Relaxed structures: PdSeO3

In a sheet of PdSeO3, every Pd atom was replaced by Sr, Ba or Pb. Each began in the structure of PdSeO3, and the atoms and the in-plane lattice relaxed within its symmetry.

A sheet of PbSeO3, unstable to distortion according to a learned potential, relaxed in PBEsol (Quantum ESPRESSO):
10
Lattice="7.4771 0 0 0 3.7719 0 0 0 17.2998" pbc="T T F"
Se 5.608 0.05 6.358
O 4.252 2.816 6.359
O 6.963 2.816 6.359
O 5.608 0.407 8.206
Pb 0 2.158 8.65
Pb 3.739 2.158 8.65
O 1.869 0.136 9.094
Se 1.869 0.494 10.942
O 0.514 1.499 10.94
O 3.225 1.499 10.94
